Relaxed structures from a DFT study of Hf on Ge's site in GeO2 (P3121)

They can include metastable forms and reference structures, such as a clean host or a free molecule. Learned potentials proposed many of the starting structures, and made any amorphous part.

A periodic cell (Ge23HfO48), relaxed in r2SCAN:
72
Lattice="-4.9875 -8.6387 0 -9.9751 0 0 0 0 -11.3487" pbc="T T T"
Ge -11.062 -1.987 -11.323
O -6.694 -0.379 -10.966
O -4.301 -4.533 -10.942
O -9.222 -4.694 -10.833
O -1.689 -0.403 -10.844
O -13.936 -7.152 -10.065
O -8.749 -7.318 -9.951
O -6.28 -2.89 -9.96
O -11.309 -3.066 -9.945
Ge -7.696 -8.637 -9.46
Ge -5.27 -4.249 -9.485
Hf -7.863 -0.004 -9.461
Ge -10.257 -4.386 -9.433
O -11.269 -5.742 -8.958
O -6.318 -5.571 -8.973
O -3.757 -1.32 -8.97
O -8.955 -1.486 -8.847
O -6.679 -8.232 -8.075
O -4.233 -3.943 -8.087
O -11.683 -8.259 -7.959
O -9.284 -4.107 -7.978
Ge -6.074 -6.651 -7.595
Ge -3.604 -2.384 -7.571
Ge -11.024 -6.718 -7.493
Ge -8.677 -2.533 -7.475
O -4.385 -6.911 -7.14
O -6.964 -2.677 -7.066
O -1.939 -2.628 -7.055
O -9.342 -6.936 -7.037
O -6.862 -5.996 -6.152
O -4.459 -1.689 -6.192
O -11.874 -5.983 -6.126
O -9.422 -1.804 -6.051
Ge -13.561 -6.245 -5.7
Ge -6.13 -1.937 -5.695
Ge -8.533 -6.218 -5.644
Ge -1.144 -1.959 -5.626
O -4.242 -4.684 -5.222
O -6.758 -0.375 -5.182
O -1.747 -0.367 -5.188
O -9.186 -4.661 -5.147
O -13.8 -7.323 -4.319
O -6.28 -2.975 -4.275
O -8.758 -7.28 -4.249
O -11.324 -3.025 -4.235
Ge -7.743 -8.636 -3.786
Ge -10.232 -4.323 -3.758
Ge -5.242 -4.315 -3.813
Ge -7.77 0 -3.785
O -11.267 -5.664 -3.296
O -6.33 -5.615 -3.334
O -3.764 -1.358 -3.327
O -8.809 -1.318 -3.248
O -11.745 -8.262 -2.388
O -6.737 -8.268 -2.383
O -4.196 -3.976 -2.425
O -9.233 -3.955 -2.349
Ge -11.118 -6.701 -1.875
Ge -6.13 -6.679 -1.94
Ge -8.572 -2.396 -1.868
Ge -3.541 -2.419 -1.931
O -4.435 -6.841 -1.511
O -9.447 -6.95 -1.379
O -6.885 -2.663 -1.443
O -1.872 -2.645 -1.417
O -11.952 -5.961 -0.504
O -6.928 -6.01 -0.513
O -4.353 -1.7 -0.54
O -9.371 -1.73 -0.427
Ge -3.688 -6.107 -0.09
Ge -6.033 -1.921 -0.082
Ge -8.594 -6.254 0

A periodic cell (Ge23HfO48, charge +4), relaxed in r2SCAN:
72
Lattice="-4.9875 -8.6387 0 -9.9751 0 0 0 0 -11.3487" pbc="T T T"
Ge -8.575 -6.268 -11.288
Ge -6.032 -1.903 -11.336
Ge -11.017 -1.998 -11.235
O -6.514 -0.243 -11.017
O -9.312 -4.729 -10.858
O -1.808 -0.456 -10.885
O -3.992 -4.699 -10.688
O -4.513 -7.402 -10.419
O -14.171 -8.557 -9.958
Hf -12.27 -7.481 -10.05
O -6.291 -2.975 -9.96
O -8.79 -7.335 -9.902
O -11.129 -2.949 -9.745
Ge -5.243 -4.288 -9.462
Ge -10.207 -4.393 -9.387
Ge -2.766 -0.057 -9.447
O -6.167 -5.753 -9.088
O -11.239 -5.841 -9.011
O -3.823 -1.364 -8.953
O -11.928 -8.145 -8.255
O -6.681 -8.309 -8.086
O -9.165 -4.329 -7.973
O -4.311 -3.983 -8.01
Ge -6.091 -6.727 -7.594
Ge -3.664 -2.412 -7.545
Ge -11.129 -6.834 -7.418
O -4.411 -6.867 -7.096
O -9.466 -7.127 -6.974
O -2.014 -2.721 -7.019
O -6.972 -3.035 -6.693
Ge -8.678 -3.355 -6.614
O -6.97 -5.995 -6.239
O -4.482 -1.676 -6.165
O -11.904 -5.969 -6.114
O -9.501 -1.896 -6.139
Ge -8.575 -6.38 -5.666
Ge -3.62 -6.224 -5.656
Ge -1.231 -1.942 -5.661
Ge -6.084 -1.992 -5.554
O -9.156 -4.646 -5.254
O -6.823 -0.423 -5.259
O -1.799 -0.339 -5.217
O -4.185 -4.644 -5.094
O -13.777 -7.275 -4.248
O -8.758 -7.264 -4.16
O -11.311 -2.968 -4.208
O -6.106 -2.881 -4.002
Ge -7.766 -0.009 -3.824
Ge -2.76 -0.035 -3.773
Ge -5.231 -4.361 -3.731
Ge -10.207 -4.227 -3.73
O -11.203 -5.604 -3.291
O -6.311 -5.649 -3.274
O -3.715 -1.447 -3.284
O -8.784 -1.328 -3.258
O -11.655 -8.291 -2.481
O -6.744 -8.35 -2.354
O -9.098 -3.95 -2.408
O -4.069 -4.085 -2.207
Ge -10.981 -6.767 -1.984
Ge -6.223 -6.751 -1.894
Ge -8.515 -2.366 -1.858
Ge -3.444 -2.33 -1.805
O -4.494 -6.822 -1.417
O -6.85 -2.611 -1.369
O -9.392 -7.012 -1.327
O -1.856 -2.833 -1.247
Ge -3.664 -5.345 -0.911
O -12.035 -6.12 -0.592
O -6.928 -5.99 -0.479
O -4.323 -1.801 -0.408
O -9.358 -1.718 -0.425

A periodic cell (Ge23HfO48, charge +1, atomic moments summing to 0.8 μB), relaxed in r2SCAN:
72
Lattice="-4.9875 -8.6387 0 -9.9751 0 0 0 0 -11.3487" pbc="T T T"
Ge -11.058 -1.989 -11.321
O -6.691 -0.383 -10.969
O -4.307 -4.521 -10.94
O -9.226 -4.696 -10.834
O -1.683 -0.403 -10.842
O -13.946 -7.16 -10.093
O -8.753 -7.321 -9.95
O -6.285 -2.882 -9.962
O -11.306 -3.063 -9.936
Ge -5.274 -4.244 -9.478
Hf -7.877 -0.007 -9.467
Ge -2.712 -0.001 -9.462
Ge -10.26 -4.391 -9.436
O -11.279 -5.746 -8.956
O -6.323 -5.568 -8.977
O -3.762 -1.32 -8.967
O -8.963 -1.481 -8.823
O -6.672 -8.235 -8.08
O -4.231 -3.944 -8.086
O -11.686 -8.258 -7.961
O -9.284 -4.117 -7.979
Ge -6.079 -6.647 -7.597
Ge -3.598 -2.386 -7.569
Ge -11.017 -6.712 -7.486
Ge -8.678 -2.55 -7.461
O -4.382 -6.904 -7.154
O -6.961 -2.675 -7.069
O -1.933 -2.63 -7.057
O -9.339 -6.941 -7.037
O -6.861 -5.998 -6.151
O -4.455 -1.685 -6.192
O -11.876 -5.988 -6.121
O -9.42 -1.804 -6.044
Ge -13.568 -6.239 -5.704
Ge -6.121 -1.943 -5.697
Ge -8.532 -6.221 -5.64
Ge -1.149 -1.958 -5.625
O -9.19 -4.661 -5.153
O -4.247 -4.678 -5.224
O -6.758 -0.376 -5.179
O -1.748 -0.364 -5.191
O -13.805 -7.323 -4.326
O -6.28 -2.971 -4.271
O -8.763 -7.282 -4.247
O -11.322 -3.023 -4.231
Ge -7.745 -8.637 -3.788
Ge -10.228 -4.323 -3.76
Ge -5.237 -4.311 -3.807
Ge -7.783 -0.001 -3.784
O -11.272 -5.663 -3.298
O -6.33 -5.61 -3.335
O -3.766 -1.359 -3.326
O -8.815 -1.317 -3.239
O -11.745 -8.26 -2.39
O -6.735 -8.271 -2.385
O -4.19 -3.978 -2.42
O -9.229 -3.961 -2.348
Ge -11.11 -6.694 -1.875
Ge -6.141 -6.678 -1.944
Ge -8.574 -2.402 -1.863
Ge -3.531 -2.419 -1.933
O -4.437 -6.836 -1.518
O -9.443 -6.954 -1.38
O -6.881 -2.66 -1.45
O -1.863 -2.647 -1.416
O -11.951 -5.961 -0.503
O -6.925 -6.011 -0.51
O -4.342 -1.695 -0.54
O -9.361 -1.735 -0.414
Ge -3.69 -6.085 -0.103
Ge -6.02 -1.929 -0.091
Ge -8.591 -6.255 0.001

A periodic cell (Ge23HfO48, charge +3, atomic moments summing to 0.8 μB), relaxed in r2SCAN:
72
Lattice="-4.9875 -8.6387 0 -9.9751 0 0 0 0 -11.3487" pbc="T T T"
Ge -8.588 -6.27 -11.292
Ge -10.98 -1.98 -11.261
O -6.513 -0.215 -11.087
O -9.33 -4.739 -10.851
O -1.766 -0.439 -10.896
O -4.07 -4.678 -10.692
O -4.39 -7.401 -10.165
Hf -12.278 -7.538 -9.976
O -6.311 -2.904 -9.972
O -8.787 -7.35 -9.918
O -11.126 -2.939 -9.77
O -14.038 -8.628 -9.652
Ge -5.321 -4.259 -9.469
Ge -2.723 -0.042 -9.46
Ge -10.231 -4.392 -9.38
O -11.252 -5.826 -8.97
O -6.369 -5.6 -9.021
O -3.779 -1.358 -8.979
O -11.779 -8.2 -8.182
O -6.702 -8.26 -8.067
O -9.18 -4.309 -7.97
O -4.345 -3.957 -8.035
Ge -6.091 -6.67 -7.638
Ge -3.658 -2.409 -7.579
Ge -11.054 -6.834 -7.395
O -4.386 -6.782 -7.19
O -9.382 -7.08 -6.961
O -2.019 -2.742 -7.025
O -6.977 -3.01 -6.724
Ge -8.68 -3.334 -6.626
O -6.884 -6.012 -6.176
O -9.513 -1.881 -6.153
O -4.472 -1.669 -6.194
O -11.877 -5.997 -6.093
Ge -3.615 -6.228 -5.703
Ge -1.242 -1.958 -5.666
Ge -8.505 -6.355 -5.631
Ge -6.067 -1.995 -5.571
O -6.796 -0.426 -5.263
O -9.134 -4.639 -5.242
O -1.822 -0.364 -5.216
O -4.167 -4.664 -5.083
O -13.831 -7.338 -4.35
O -8.758 -7.277 -4.157
O -11.309 -3 -4.228
O -6.105 -2.905 -4.041
Ge -7.787 -0.018 -3.857
Ge -2.786 -0.064 -3.771
Ge -5.228 -4.379 -3.724
Ge -10.21 -4.256 -3.721
O -11.234 -5.602 -3.253
O -6.375 -5.625 -3.294
O -3.725 -1.482 -3.288
O -8.772 -1.365 -3.299
O -11.698 -8.281 -2.505
O -6.769 -8.362 -2.36
O -9.087 -3.972 -2.418
O -4.089 -4.106 -2.2
Ge -11.04 -6.772 -1.943
Ge -6.245 -6.752 -1.928
Ge -8.499 -2.385 -1.88
Ge -3.454 -2.377 -1.805
O -4.516 -6.817 -1.539
O -6.826 -2.623 -1.405
O -9.428 -6.997 -1.33
O -1.841 -2.814 -1.267
Ge -3.737 -5.412 -0.871
O -12.086 -6.136 -0.552
O -6.945 -6.002 -0.5
O -9.327 -1.748 -0.453
O -4.317 -1.785 -0.424
Ge -6.036 -1.865 -0.023

A periodic cell (Ge53HfO108), relaxed in r2SCAN:
162
Lattice="7.4813 -4.3193 -11.3487 0 8.6387 -11.3487 7.4813 4.3193 11.3487" pbc="T T T"
O 8.026 2.512 -17.414
Ge 6.327 2.369 -16.989
O 5.715 3.952 -16.539
O 6.111 1.314 -15.591
O 8.665 5.647 -15.644
O 3.689 5.661 -15.624
Ge 7.183 -0.003 -15.128
Ge 4.716 4.324 -15.129
Ge 9.705 4.32 -15.128
O 6.203 7.286 -14.675
O 8.65 3.005 -14.628
O 11.168 7.29 -14.634
O 8.199 0.374 -13.732
O 5.761 4.667 -13.746
O 10.729 4.676 -13.733
Ge 6.425 6.227 -13.279
Ge 8.828 1.942 -13.229
Ge 11.372 6.236 -13.232
O 3.08 5.962 -12.785
O 8.096 6.004 -12.776
O 5.528 1.706 -12.746
O 5.617 6.914 -11.87
O 8.01 2.665 -11.84
O 10.56 6.934 -11.826
Ge 8.781 -1.785 -11.422
Ge 3.935 6.69 -11.417
Ge 8.879 6.707 -11.354
Ge 6.339 2.418 -11.348
Ge 11.332 2.363 -11.339
O 3.27 8.232 -10.951
O 8.166 -0.209 -10.927
O 10.717 3.938 -10.854
O 5.703 3.986 -10.873
O 8.245 8.273 -10.862
O 13.247 8.239 -10.842
O 8.523 -2.826 -10.038
O 3.703 5.694 -9.964
O 8.674 5.655 -9.95
O 11.134 1.298 -9.942
O 6.127 1.389 -9.926
O 13.63 5.594 -9.931
Ge 7.183 0.055 -9.475
Ge 4.706 4.342 -9.459
Ge 9.706 4.319 -9.459
Hf 2.109 8.632 -9.453
Ge 7.237 8.637 -9.455
Ge 12.226 8.636 -9.455
O 6.148 -1.28 -8.977
O 3.65 3.021 -8.967
O 8.656 2.995 -8.969
O 6.187 7.311 -8.969
O 11.177 7.314 -8.958
O 1.026 7.149 -8.854
O 8.21 0.376 -8.075
O 5.721 4.687 -8.056
O 10.712 4.684 -8.054
O 13.247 9.034 -8.068
O 3.274 9.04 -7.963
O 8.246 9.001 -8.049
Ge 6.378 -2.345 -7.588
Ge 8.844 1.937 -7.568
Ge 3.849 1.954 -7.571
Ge 11.346 6.249 -7.561
Ge 6.354 6.254 -7.564
Ge 1.298 6.095 -7.482
O 8.063 -2.597 -7.112
O 5.522 1.712 -7.079
O 10.515 1.69 -7.074
O 3.009 5.964 -7.065
O 8.026 6.017 -7.068
O 13.018 6.008 -7.065
O 5.564 -1.681 -6.168
O 3.017 2.63 -6.168
O 8.023 2.63 -6.166
O 13.009 2.607 -6.162
O 5.511 6.939 -6.173
O 10.523 6.942 -6.16
O 10.562 -1.651 -6.124
Ge 3.89 -1.922 -5.677
Ge 8.878 -1.922 -5.685
Ge 1.346 2.371 -5.677
Ge 6.349 2.396 -5.676
Ge 11.336 2.377 -5.67
Ge 3.838 6.692 -5.683
Ge 8.85 6.708 -5.667
O 3.245 -0.364 -5.177
O 8.23 -0.357 -5.209
O 0.714 3.938 -5.177
O 10.708 3.948 -5.185
O 5.714 3.96 -5.184
O 3.222 8.264 -5.185
O 8.221 8.275 -5.17
O 1.17 1.31 -4.278
O 6.171 1.33 -4.278
O 11.146 1.314 -4.271
O 3.663 5.652 -4.264
O 8.662 5.65 -4.266
O 6.203 9.987 -4.235
Ge 2.224 -0.007 -3.779
Ge 7.221 0.001 -3.805
Ge 12.195 -0.011 -3.781
Ge 4.701 4.318 -3.781
Ge 9.702 4.317 -3.781
Ge 7.221 8.634 -3.758
O 3.663 2.983 -3.298
O 8.661 2.985 -3.294
O 13.601 2.994 -3.314
O 6.171 7.305 -3.283
O 11.147 7.32 -3.289
O 8.666 11.624 -3.263
O 3.225 0.37 -2.377
O 8.22 0.36 -2.392
O 13.194 0.358 -2.371
O 5.716 4.674 -2.38
O 10.71 4.685 -2.378
O 8.231 8.99 -2.353
Ge 3.838 1.942 -1.88
Ge 8.848 1.926 -1.893
Ge 13.81 1.939 -1.916
Ge 6.349 6.239 -1.886
Ge 11.338 6.255 -1.891
Ge 8.878 10.554 -1.873
O 0.541 1.779 -1.478
O 5.51 1.695 -1.387
O 10.521 1.69 -1.4
O 3.018 6.004 -1.392
O 8.023 6.003 -1.396
O 5.565 10.314 -1.392
O 8.025 2.617 -0.492
O 13.015 2.624 -0.495
O 3.006 2.674 -0.501
O 5.524 6.923 -0.483
O 10.515 6.942 -0.487
O 8.065 11.228 -0.444
Ge 6.353 2.381 0.004
Ge 11.343 2.384 0.001
Ge 8.844 6.697 0.005
Ge 6.377 10.978 0.028
O 5.72 3.948 0.493
O 10.709 3.949 0.491
O 8.208 8.258 0.51
O 6.186 1.323 1.408
O 11.175 1.319 1.398
O 8.656 5.641 1.408
Ge 4.707 4.295 1.898
Ge 9.705 4.317 1.897
Ge 7.184 8.578 1.914
O 3.703 2.944 2.404
O 8.672 2.981 2.391
O 6.128 7.245 2.367
O 5.706 4.647 3.311
O 10.718 4.698 3.291
O 8.171 8.839 3.361
Ge 8.878 1.929 3.794
Ge 6.339 6.216 3.789
Ge 3.934 1.944 3.854
O 5.616 1.72 4.309
O 10.558 1.699 4.266
O 8.01 5.967 4.283
O 8.094 2.631 5.216
Ge 6.423 2.407 5.717
O 5.758 3.967 6.184

A periodic cell (Ge53HfO108, charge +2), relaxed in r2SCAN:
162
Lattice="7.4813 -4.3193 -11.3487 0 8.6387 -11.3487 7.4813 4.3193 11.3487" pbc="T T T"
O 7.958 2.459 -17.513
Ge 6.243 2.421 -17.06
O 5.669 4 -16.611
O 8.666 5.619 -15.651
O 6.12 1.361 -15.636
O 3.707 5.705 -15.615
Ge 7.185 0.079 -15.15
Ge 4.722 4.35 -15.144
Ge 9.755 4.337 -15.133
O 8.743 2.962 -14.68
O 6.226 7.275 -14.665
O 11.218 7.238 -14.605
O 8.251 0.381 -13.792
O 5.869 4.61 -13.829
O 10.788 4.638 -13.735
Ge 6.533 6.161 -13.326
Ge 8.869 1.964 -13.236
Ge 11.44 6.188 -13.196
O 8.222 6.001 -12.859
O 5.556 1.677 -12.772
O 3.175 5.985 -12.803
O 8.007 2.707 -11.892
O 5.773 6.731 -11.849
O 10.622 6.886 -11.796
Ge 8.631 -1.632 -11.518
Ge 6.341 2.439 -11.384
Ge 4.077 6.601 -11.415
Ge 8.923 6.688 -11.384
O 3.692 8.246 -11.016
O 8.137 -0.071 -10.937
O 5.684 3.993 -10.912
O 13.228 8.222 -10.9
O 8.284 8.252 -10.875
O 10.73 3.857 -10.83
O 1.08 8.981 -10.17
O 8.665 5.623 -9.997
O 3.712 5.668 -9.958
O 8.478 -2.507 -9.911
O 11.1 1.174 -9.921
O 6.112 1.458 -9.924
O 13.795 5.69 -9.829
Ge 4.715 4.309 -9.466
Ge 9.681 4.289 -9.477
Ge 7.273 8.58 -9.464
Ge 12.255 8.622 -9.48
Ge 7.142 0.132 -9.435
O 6.134 -1.237 -8.992
O 3.66 2.985 -8.976
O 8.628 2.975 -8.966
O 6.208 7.27 -8.983
O 11.18 7.324 -8.975
O 8.217 0.386 -8.065
O 5.722 4.643 -8.054
O 10.68 4.669 -8.073
O 8.257 8.974 -8.051
O 13.294 9.041 -8.112
O 3.337 8.999 -8.008
Ge 6.383 -2.33 -7.609
Ge 3.883 1.918 -7.593
Ge 6.367 6.21 -7.581
Ge 11.3 6.239 -7.594
Ge 8.831 1.957 -7.539
O 8.064 -2.532 -7.109
O 5.535 1.684 -7.053
O 10.504 1.692 -7.064
O 8.029 5.973 -7.062
O 12.965 5.952 -7.079
O 5.678 10.284 -6.93
O 2.996 5.693 -6.764
Ge 1.302 5.324 -6.657
O 5.568 -1.656 -6.189
O 2.999 2.635 -6.213
O 13.004 2.611 -6.172
O 5.513 6.931 -6.211
O 10.513 6.938 -6.177
O 10.556 -1.648 -6.063
O 8.003 2.647 -6.139
Ge 3.898 -1.91 -5.697
Ge 8.844 -1.904 -5.661
Ge 1.368 2.26 -5.724
Ge 11.33 2.371 -5.66
Ge 8.845 6.696 -5.671
Ge 6.334 2.388 -5.642
Ge 3.911 6.664 -5.575
O 0.803 4.015 -5.305
O 3.218 -0.351 -5.203
O 8.255 -0.327 -5.162
O 10.72 3.942 -5.174
O 3.252 8.255 -5.208
O 8.197 8.255 -5.181
O 5.619 3.917 -5.138
O 11.172 1.285 -4.276
O 8.672 5.656 -4.253
O 1.193 1.349 -4.246
O 6.149 1.328 -4.24
O 3.763 5.721 -4.084
O 6.279 9.981 -4.137
Ge 12.203 -0.059 -3.803
Ge 2.224 -0.035 -3.783
Ge 7.222 0.011 -3.769
Ge 9.71 4.323 -3.775
Ge 4.732 4.312 -3.665
Ge 7.283 8.595 -3.708
O 13.698 2.987 -3.459
O 8.674 2.985 -3.289
O 11.178 7.33 -3.302
O 6.213 7.285 -3.222
O 8.672 11.616 -3.234
O 3.585 3.082 -3.098
O 3.232 0.358 -2.393
O 8.214 0.372 -2.354
O 13.231 0.359 -2.42
O 10.746 4.683 -2.391
O 8.364 8.939 -2.358
O 5.815 4.617 -2.314
Ge 13.777 1.96 -2.014
Ge 8.886 1.928 -1.894
Ge 11.36 6.259 -1.906
Ge 8.955 10.52 -1.86
Ge 3.854 1.887 -1.837
Ge 6.402 6.208 -1.834
O 0.525 1.846 -1.547
O 10.564 1.699 -1.42
O 8.077 5.976 -1.367
O 5.515 1.666 -1.349
O 3.002 5.887 -1.317
O 5.622 10.234 -1.333
O 13.04 2.671 -0.58
O 8.069 2.616 -0.479
O 10.563 6.941 -0.484
O 5.535 6.839 -0.429
O 8.143 11.152 -0.428
O 2.935 2.343 -0.306
Ge 6.416 2.343 0.017
Ge 11.381 2.39 -0.015
Ge 8.9 6.677 0.026
Ge 6.453 10.983 0.038
Ge 3.864 6.601 0.055
O 5.684 3.866 0.512
O 10.746 3.948 0.494
O 8.22 8.227 0.509
O 6.181 1.255 1.396
O 11.228 1.326 1.375
O 8.694 5.624 1.43
Hf 2.96 0.892 1.496
Ge 4.704 4.211 1.929
Ge 9.729 4.282 1.899
Ge 7.222 8.563 1.915
O 8.679 2.957 2.393
O 6.132 7.251 2.374
O 3.798 2.747 2.455
O 5.663 4.606 3.344
O 10.725 4.664 3.311
O 8.322 8.736 3.298
Ge 8.907 1.895 3.788
Ge 6.291 6.193 3.777
Ge 3.985 1.812 4.067
O 10.591 1.68 4.25
O 7.96 5.91 4.283
O 8.162 2.607 5.233
Ge 6.52 2.368 5.802
O 5.795 3.926 6.183

A periodic cell (Ge53HfO108, charge +1, atomic moments summing to 0.8 μB), relaxed in r2SCAN:
162
Lattice="7.4813 -4.3193 -11.3487 0 8.6387 -11.3487 7.4813 4.3193 11.3487" pbc="T T T"
O 8.024 2.514 -17.413
Ge 6.318 2.375 -16.989
O 5.717 3.962 -16.54
O 8.664 5.651 -15.655
O 6.112 1.322 -15.59
O 3.691 5.67 -15.622
Ge 7.181 0.002 -15.13
Ge 4.717 4.331 -15.127
Ge 9.706 4.328 -15.134
O 6.205 7.292 -14.677
O 8.653 3.012 -14.633
O 11.174 7.291 -14.638
O 8.199 0.38 -13.735
O 5.763 4.673 -13.745
O 10.736 4.679 -13.741
Ge 6.432 6.232 -13.283
Ge 8.828 1.948 -13.232
Ge 11.378 6.24 -13.234
O 3.083 5.969 -12.785
O 8.103 6.007 -12.781
O 5.531 1.712 -12.749
O 5.623 6.92 -11.871
O 8.01 2.674 -11.844
O 10.566 6.934 -11.827
Ge 8.781 -1.763 -11.437
Ge 6.337 2.427 -11.352
Ge 3.943 6.688 -11.419
Ge 8.884 6.71 -11.357
Ge 11.334 2.366 -11.341
O 3.276 8.233 -10.951
O 8.17 -0.198 -10.921
O 10.719 3.942 -10.857
O 5.701 3.996 -10.874
O 8.248 8.276 -10.866
O 13.254 8.243 -10.841
O 8.509 -2.839 -10.076
O 3.703 5.703 -9.961
O 8.675 5.659 -9.953
O 11.131 1.298 -9.946
O 6.125 1.4 -9.928
O 13.634 5.597 -9.927
Ge 7.179 0.067 -9.473
Ge 4.706 4.346 -9.456
Ge 9.708 4.324 -9.46
Hf 2.106 8.635 -9.461
Ge 7.242 8.64 -9.458
Ge 12.227 8.639 -9.457
O 6.151 -1.276 -8.983
O 3.648 3.026 -8.966
O 8.658 3 -8.97
O 6.188 7.316 -8.97
O 11.18 7.316 -8.963
O 1.02 7.158 -8.833
O 8.21 0.382 -8.074
O 5.723 4.692 -8.055
O 10.717 4.685 -8.056
O 13.253 9.035 -8.072
O 3.273 9.045 -7.972
O 8.248 9.002 -8.05
Ge 6.376 -2.339 -7.592
Ge 8.847 1.942 -7.567
Ge 3.852 1.957 -7.572
Ge 6.361 6.258 -7.567
Ge 11.348 6.252 -7.565
Ge 1.3 6.083 -7.473
O 8.067 -2.589 -7.126
O 5.525 1.717 -7.08
O 10.517 1.693 -7.075
O 3.012 5.967 -7.067
O 8.032 6.02 -7.07
O 13.022 6.013 -7.07
O 5.569 -1.676 -6.169
O 3.016 2.634 -6.169
O 8.026 2.637 -6.166
O 13.011 2.609 -6.162
O 5.516 6.944 -6.176
O 10.53 6.947 -6.162
O 10.562 -1.652 -6.128
Ge 3.893 -1.919 -5.677
Ge 8.876 -1.913 -5.693
Ge 1.345 2.376 -5.679
Ge 6.351 2.4 -5.677
Ge 11.337 2.381 -5.67
Ge 3.845 6.693 -5.685
Ge 8.856 6.713 -5.668
O 3.248 -0.358 -5.174
O 8.229 -0.35 -5.214
O 0.715 3.943 -5.178
O 5.714 3.966 -5.187
O 10.711 3.952 -5.186
O 3.223 8.268 -5.194
O 8.224 8.279 -5.171
O 1.169 1.312 -4.28
O 6.171 1.336 -4.279
O 11.148 1.315 -4.273
O 3.663 5.656 -4.265
O 8.663 5.655 -4.267
O 6.204 9.988 -4.236
Ge 2.222 -0.005 -3.778
Ge 7.223 0.008 -3.806
Ge 12.198 -0.009 -3.785
Ge 4.705 4.322 -3.782
Ge 9.703 4.321 -3.782
Ge 7.224 8.634 -3.759
O 3.662 2.988 -3.299
O 8.662 2.988 -3.296
O 13.594 3.001 -3.321
O 6.171 7.307 -3.284
O 11.148 7.326 -3.291
O 8.663 11.63 -3.255
O 3.224 0.375 -2.373
O 8.225 0.362 -2.394
O 13.201 0.359 -2.375
O 5.715 4.676 -2.378
O 10.713 4.689 -2.379
O 8.229 8.993 -2.351
Ge 3.845 1.949 -1.88
Ge 8.855 1.928 -1.896
Ge 13.801 1.946 -1.924
Ge 6.352 6.242 -1.887
Ge 11.339 6.26 -1.894
Ge 8.879 10.554 -1.869
O 0.543 1.805 -1.497
O 5.515 1.696 -1.388
O 10.528 1.693 -1.402
O 3.018 6.007 -1.395
O 8.025 6.004 -1.397
O 5.572 10.316 -1.394
O 8.032 2.62 -0.493
O 13.021 2.626 -0.494
O 3.011 2.677 -0.499
O 5.526 6.924 -0.483
O 10.518 6.947 -0.488
O 8.071 11.229 -0.434
Ge 6.361 2.382 0.002
Ge 11.347 2.388 0.001
Ge 8.848 6.699 0.003
Ge 6.378 10.979 0.03
O 5.721 3.949 0.489
O 10.714 3.954 0.491
O 8.21 8.259 0.509
O 6.188 1.325 1.406
O 11.179 1.324 1.399
O 8.658 5.643 1.407
Ge 4.705 4.296 1.891
Ge 9.707 4.318 1.896
Ge 7.182 8.574 1.909
O 3.699 2.944 2.4
O 8.673 2.984 2.39
O 6.125 7.242 2.364
O 5.703 4.645 3.308
O 10.72 4.701 3.291
O 8.175 8.835 3.356
Ge 8.882 1.93 3.792
Ge 6.336 6.215 3.788
Ge 3.939 1.95 3.852
O 5.618 1.718 4.306
O 10.563 1.706 4.265
O 8.009 5.968 4.281
O 8.098 2.632 5.215
Ge 6.427 2.406 5.717
O 5.76 3.967 6.179
